Magnetic moments of Ba4NiRe2O12 (R3m)

The starting structure is Materials Project mp-1228183.

VASP relaxed the atoms and the lattice in PBE+U, with PBE PAW potentials (O, Ni_pv, Ba_sv_GW, Re), a 520 eV cutoff, Gaussian smearing of 0.05 eV, U = 6.2 eV on Ni d and 5×5×5 k-points along the computed cell's own vectors. r2SCAN was run once at that geometry, with no U, from the same starting spins. The spins are collinear and spin–orbit coupling is left out, so no moment has an orbital part. An atom's moment is the part within a sphere round it, so the atoms' moments needn't add up to the cell's. In a test, such moments on V to Ni lay typically 0.2 to 0.4 μB from measured ordered moments.

Computing times, on virtual CPUs of a shared server
Method | k-points | Work | Runs | Total CPU time
PBE+U (VASP) | 5×5×5 | 1 cell of 19 atoms, relaxed | 3 | 75 min
r2SCAN (VASP) | 5×5×5 | 1 cell of 19 atoms, fixed geometry | 1 | 74 min
A total includes any relaxation, mostly from another method's geometry, and further runs for band edges, spin states, other properties or references, whose cells and meshes can differ.

The PBE+U formation energy is against the pure elements, each relaxed by the same method but with no U on Ni. It includes the fitted corrections of Wang et al. (2021) that the Materials Project uses: −0.687 eV for each O and −2.541 eV for each Ni. In a test on known compounds, such values lay typically 0.05 eV per atom from measured enthalpies, and over 0.18 in one case of ten. It doesn't show whether the crystal is stable against other compounds.

Net spin moment of the 19-atom cell: PBE+U gives 2.00 μB, r2SCAN gives 2.00 μB
Formation energy: PBE+U gives −2.630 eV/atom
Volume: PBE+U gives 14.63 Å³ per atom

In PBE+U the state given has parallel spins, and a gap at the computed k-points. Its spins started with sizes of 3 μB on Ni and 1 μB on Re. The crystal was relaxed from a start with parallel spins. No other order was tried, so the true one is left open. The relaxation kept the symmetry of the atoms and their starting spins. Any distortions of under 0.02 Å were then averaged out.

The crystal is trigonal (R3m). Its 19-atom cell in JSON:
{"lattice_angstrom": [[2.9077, 5.0362, 0.0], [-2.9077, 5.0362, 0.0], [0.0, -3.3575, 9.4933]], "species": ["O", "O", "O", "O", "O", "O", "O", "O", "O", "O", "O", "O", "Ni", "Ba", "Ba", "Ba", "Ba", "Re", "Re"], "fractional": [[0.3871, 0.3871, 0.615], [0.3871, 0.8408, 0.615], [0.8408, 0.3871, 0.615], [0.6196, 0.6196, 0.3838], [0.6196, 0.1447, 0.3838], [0.1447, 0.6196, 0.3838], [0.1898, 0.1898, 0.1104], [0.1898, 0.7307, 0.1104], [0.7307, 0.1898, 0.1104], [0.8031, 0.8031, 0.8796], [0.8031, 0.2735, 0.8796], [0.2735, 0.8031, 0.8796], [0.5903, 0.5903, 0.771], [0.7152, 0.7152, 0.1455], [0.2886, 0.2886, 0.8658], [0.8759, 0.8759, 0.6278], [0.1291, 0.1291, 0.3873], [0.0013, 0.0013, 0.0038], [0.4937, 0.4937, 0.481]]}

Spin moments in μB, in the same order of atoms:
PBE+U: 0.03 0.03 0.03 0.00 0.00 0.00 0.00 0.00 0.00 0.02 0.02 0.02 1.77 0.00 0.00 0.00 0.00 0.02 0.01
r2SCAN: 0.06 0.06 0.06 0.00 0.00 0.00 0.00 0.00 0.00 0.04 0.04 0.04 1.64 0.00 0.00 0.00 0.00 0.02 0.01